Relaxed structures: CaMg2Ag3

In CaMg2Ag3, every Ag atom was replaced by Zn, Pd or Cd. Each began in the structure of CaMg2Ag3, and the atoms and the lattice relaxed within its symmetry.

CaMg2Ag3 (P4/mmm), relaxed in optPBE-vdW (VASP):
{"group": "P4/mmm", "cell": {"a": 3.459, "c": 10.453}, "sites": [["Ag", "1d", 0.5, 0.5, 0.5], ["Ag", "2h", 0.5, 0.5, 0.1989], ["Ca", "1a", 0, 0, 0], ["Mg", "2g", 0, 0, 0.3453]]}

CaMg2Zn3 (P4/mmm), relaxed in PBEsol (our DFT code):
{"group": "P4/mmm", "cell": {"a": 3.398, "c": 9.977}, "sites": [["Ca", "1a", 0, 0, 0], ["Mg", "2g", 0, 0, 0.3449], ["Zn", "1d", 0.5, 0.5, 0.5], ["Zn", "2h", 0.5, 0.5, 0.2003]]}

CaMg2Zn3 (P4/mmm), relaxed in optPBE-vdW (VASP):
{"group": "P4/mmm", "cell": {"a": 3.448, "c": 10.191}, "sites": [["Ca", "1a", 0, 0, 0], ["Mg", "2g", 0, 0, 0.3448], ["Zn", "1d", 0.5, 0.5, 0.5], ["Zn", "2h", 0.5, 0.5, 0.1975]]}

CaMg2Zn3 (P4/mmm), relaxed in HSE06 (our DFT code):
{"group": "P4/mmm", "cell": {"a": 3.435, "c": 10.333}, "sites": [["Ca", "1a", 0, 0, 0], ["Mg", "2g", 0, 0, 0.3436], ["Zn", "1d", 0.5, 0.5, 0.5], ["Zn", "2h", 0.5, 0.5, 0.1981]]}

CaMg2Pd3 (P4/mmm), relaxed in PBEsol (our DFT code):
{"group": "P4/mmm", "cell": {"a": 3.237, "c": 9.858}, "sites": [["Ca", "1a", 0, 0, 0], ["Mg", "2g", 0, 0, 0.3442], ["Pd", "1d", 0.5, 0.5, 0.5], ["Pd", "2h", 0.5, 0.5, 0.1954]]}

CaMg2Pd3 (P4/mmm), relaxed in optPBE-vdW (VASP):
{"group": "P4/mmm", "cell": {"a": 3.296, "c": 9.977}, "sites": [["Ca", "1a", 0, 0, 0], ["Mg", "2g", 0, 0, 0.3442], ["Pd", "1d", 0.5, 0.5, 0.5], ["Pd", "2h", 0.5, 0.5, 0.1958]]}

CaMg2Pd3 (P4/mmm), relaxed in HSE06 (our DFT code):
{"group": "P4/mmm", "cell": {"a": 3.257, "c": 10.09}, "sites": [["Ca", "1a", 0, 0, 0], ["Mg", "2g", 0, 0, 0.3452], ["Pd", "1d", 0.5, 0.5, 0.5], ["Pd", "2h", 0.5, 0.5, 0.1978]]}

CaMg2Cd3 (P4/mmm), relaxed in PBEsol (our DFT code):
{"group": "P4/mmm", "cell": {"a": 3.526, "c": 10.853}, "sites": [["Ca", "1a", 0, 0, 0], ["Cd", "1d", 0.5, 0.5, 0.5], ["Cd", "2h", 0.5, 0.5, 0.1929], ["Mg", "2g", 0, 0, 0.3442]]}

CaMg2Cd3 (P4/mmm), relaxed in optPBE-vdW (VASP):
{"group": "P4/mmm", "cell": {"a": 3.588, "c": 11.034}, "sites": [["Ca", "1a", 0, 0, 0], ["Cd", "1d", 0.5, 0.5, 0.5], ["Cd", "2h", 0.5, 0.5, 0.1912], ["Mg", "2g", 0, 0, 0.3441]]}

CaMg2Cd3 (P4/mmm), relaxed in HSE06 (our DFT code):
{"group": "P4/mmm", "cell": {"a": 3.613, "c": 10.885}, "sites": [["Ca", "1a", 0, 0, 0], ["Cd", "1d", 0.5, 0.5, 0.5], ["Cd", "2h", 0.5, 0.5, 0.1942], ["Mg", "2g", 0, 0, 0.3429]]}

CaMg2Pd3 (P4/mmm), held on the lattice of CaMg2Ag3, relaxed in r2SCAN (our DFT code):
{"group": "P4/mmm", "cell": {"a": 3.431, "c": 10.363}, "sites": [["Ca", "1a", 0, 0, 0], ["Mg", "2g", 0, 0, 0.3458], ["Pd", "1d", 0.5, 0.5, 0.5], ["Pd", "2h", 0.5, 0.5, 0.204]]}

CaMg2Pd3 (P4/mmm), held on the lattice of CaMg2Ag3, relaxed in PBEsol (our DFT code):
{"group": "P4/mmm", "cell": {"a": 3.403, "c": 10.275}, "sites": [["Ca", "1a", 0, 0, 0], ["Mg", "2g", 0, 0, 0.3454], ["Pd", "1d", 0.5, 0.5, 0.5], ["Pd", "2h", 0.5, 0.5, 0.2028]]}

CaMg2Pd3 (P4/mmm), held on the lattice of CaMg2Ag3, relaxed in optPBE-vdW (VASP):
{"group": "P4/mmm", "cell": {"a": 3.459, "c": 10.456}, "sites": [["Ca", "1a", 0, 0, 0], ["Mg", "2g", 0, 0, 0.3452], ["Pd", "1d", 0.5, 0.5, 0.5], ["Pd", "2h", 0.5, 0.5, 0.202]]}

CaMg2Pd3 (P4/mmm), held on the lattice of CaMg2Ag3, relaxed in HSE06 (our DFT code):
{"group": "P4/mmm", "cell": {"a": 3.444, "c": 10.573}, "sites": [["Ca", "1a", 0, 0, 0], ["Mg", "2g", 0, 0, 0.345], ["Pd", "1d", 0.5, 0.5, 0.5], ["Pd", "2h", 0.5, 0.5, 0.2056]]}
